Relaxed structures: Pb2SnHg2Te5

In Pb2SnHg2Te5, every Te atom was replaced by S or Se. Each began in the structure of Pb2SnHg2Te5, and the atoms and the lattice relaxed within its symmetry.

Pb2SnHg2S5 (R3m), unstable to distortion according to a learned potential, relaxed in r2SCAN (VASP):
{"group": "R3m", "cell": {"a": 4.086, "c": 49.458}, "sites": [["Hg", "3a", 0, 0, 0.4016], ["Hg", "3a", 0, 0, 0.7956], ["Pb", "3a", 0, 0, 0.1954], ["Pb", "3a", 0, 0, 0.601], ["S", "3a", 0, 0, 0.0992], ["S", "3a", 0, 0, 0.305], ["S", "3a", 0, 0, 0.4944], ["S", "3a", 0, 0, 0.7037], ["S", "3a", 0, 0, 0.8994], ["Sn", "3a", 0, 0, 0.0048]]}

Pb2SnHg2S5 (R3m), unstable to distortion according to a learned potential, relaxed in PBEsol (VASP):
{"group": "R3m", "cell": {"a": 4.039, "c": 48.837}, "sites": [["Hg", "3a", 0, 0, 0.2041], ["Hg", "3a", 0, 0, 0.5981], ["Pb", "3a", 0, 0, 0.3989], ["Pb", "3a", 0, 0, 0.8046], ["S", "3a", 0, 0, 0.1009], ["S", "3a", 0, 0, 0.2961], ["S", "3a", 0, 0, 0.5061], ["S", "3a", 0, 0, 0.6952], ["S", "3a", 0, 0, 0.901], ["Sn", "3a", 0, 0, 0.995]]}

Pb2SnHg2Se5 (R3m), unstable to distortion according to a learned potential, relaxed in PBEsol (VASP):
{"group": "R3m", "cell": {"a": 4.183, "c": 50.741}, "sites": [["Hg", "3a", 0, 0, 0.2041], ["Hg", "3a", 0, 0, 0.598], ["Pb", "3a", 0, 0, 0.3991], ["Pb", "3a", 0, 0, 0.8044], ["Se", "3a", 0, 0, 0.1008], ["Se", "3a", 0, 0, 0.2962], ["Se", "3a", 0, 0, 0.5057], ["Se", "3a", 0, 0, 0.6954], ["Se", "3a", 0, 0, 0.901], ["Sn", "3a", 0, 0, 0.9953]]}
